Relaxed structures: K2OsBr6

In K2OsBr6, every K atom was replaced by Na, Rb, Cs or Tl. Each began in the structure of K2OsBr6, and the atoms and the lattice relaxed within its symmetry.

K2OsBr6 (Fm-3m), spin-polarized, relaxed in LDA (VASP):
{"group": "Fm-3m", "cell": {"a": 9.938}, "sites": [["Br", "24e", 0, 0, 0.2475], ["K", "8c", 0.25, 0.25, 0.25], ["Os", "4a", 0, 0, 0]]}

Na2OsBr6 (Fm-3m), spin-polarized, unstable to distortion according to a learned potential, relaxed in LDA (VASP) (doubtful):
{"group": "Fm-3m", "cell": {"a": 9.8}, "sites": [["Br", "24e", 0, 0, 0.2497], ["Na", "8c", 0.25, 0.25, 0.25], ["Os", "4a", 0, 0, 0]]}

Na2OsBr6 (Fm-3m), spin-polarized, unstable to distortion according to a learned potential, relaxed in r2SCAN (our DFT code):
{"group": "Fm-3m", "cell": {"a": 10.188}, "sites": [["Br", "24e", 0, 0, 0.2434], ["Na", "8c", 0.25, 0.25, 0.25], ["Os", "4a", 0, 0, 0]]}

Rb2OsBr6 (Fm-3m), spin-polarized, relaxed in PBEsol (our DFT code):
{"group": "Fm-3m", "cell": {"a": 10.333}, "sites": [["Br", "24e", 0, 0, 0.2397], ["Os", "4a", 0, 0, 0], ["Rb", "8c", 0.25, 0.25, 0.25]]}

Rb2OsBr6 (Fm-3m), spin-polarized, relaxed in LDA (VASP):
{"group": "Fm-3m", "cell": {"a": 10.054}, "sites": [["Br", "24e", 0, 0, 0.2452], ["Os", "4a", 0, 0, 0], ["Rb", "8c", 0.25, 0.25, 0.25]]}

Rb2OsBr6 (Fm-3m), spin-polarized, relaxed in r2SCAN (our DFT code):
{"group": "Fm-3m", "cell": {"a": 10.496}, "sites": [["Br", "24e", 0, 0, 0.2377], ["Os", "4a", 0, 0, 0], ["Rb", "8c", 0.25, 0.25, 0.25]]}

Cs2OsBr6 (Fm-3m), spin-polarized, relaxed in PBEsol (our DFT code):
{"group": "Fm-3m", "cell": {"a": 10.558}, "sites": [["Br", "24e", 0, 0, 0.235], ["Cs", "8c", 0.25, 0.25, 0.25], ["Os", "4a", 0, 0, 0]]}

Cs2OsBr6 (Fm-3m), spin-polarized, relaxed in LDA (VASP):
{"group": "Fm-3m", "cell": {"a": 10.258}, "sites": [["Br", "24e", 0, 0, 0.241], ["Cs", "8c", 0.25, 0.25, 0.25], ["Os", "4a", 0, 0, 0]]}

Cs2OsBr6 (Fm-3m), spin-polarized, relaxed in r2SCAN (our DFT code):
{"group": "Fm-3m", "cell": {"a": 10.768}, "sites": [["Br", "24e", 0, 0, 0.2322], ["Cs", "8c", 0.25, 0.25, 0.25], ["Os", "4a", 0, 0, 0]]}

Tl2OsBr6 (Fm-3m), spin-polarized, unstable to distortion according to a learned potential, relaxed in PBEsol (our DFT code):
{"group": "Fm-3m", "cell": {"a": 10.094}, "sites": [["Br", "24e", 0, 0, 0.2438], ["Os", "4a", 0, 0, 0], ["Tl", "8c", 0.25, 0.25, 0.25]]}

Tl2OsBr6 (Fm-3m), spin-polarized, unstable to distortion according to a learned potential, relaxed in LDA (VASP):
{"group": "Fm-3m", "cell": {"a": 9.882}, "sites": [["Br", "24e", 0, 0, 0.2477], ["Os", "4a", 0, 0, 0], ["Tl", "8c", 0.25, 0.25, 0.25]]}

Tl2OsBr6 (Fm-3m), spin-polarized, unstable to distortion according to a learned potential, relaxed in r2SCAN (our DFT code):
{"group": "Fm-3m", "cell": {"a": 10.305}, "sites": [["Br", "24e", 0, 0, 0.2409], ["Os", "4a", 0, 0, 0], ["Tl", "8c", 0.25, 0.25, 0.25]]}

Tl2OsBr6 (Fm-3m), held on the lattice of K2OsBr6, spin-polarized, relaxed in PBEsol (our DFT code):
{"group": "Fm-3m", "cell": {"a": 10.206}, "sites": [["Br", "24e", 0, 0, 0.2416], ["Os", "4a", 0, 0, 0], ["Tl", "8c", 0.25, 0.25, 0.25]]}

Tl2OsBr6 (Fm-3m), held on the lattice of K2OsBr6, spin-polarized, relaxed in LDA (VASP):
{"group": "Fm-3m", "cell": {"a": 9.938}, "sites": [["Br", "24e", 0, 0, 0.2467], ["Os", "4a", 0, 0, 0], ["Tl", "8c", 0.25, 0.25, 0.25]]}

Tl2OsBr6 (Fm-3m), held on the lattice of K2OsBr6, spin-polarized, relaxed in r2SCAN (our DFT code):
{"group": "Fm-3m", "cell": {"a": 10.352}, "sites": [["Br", "24e", 0, 0, 0.24], ["Os", "4a", 0, 0, 0], ["Tl", "8c", 0.25, 0.25, 0.25]]}
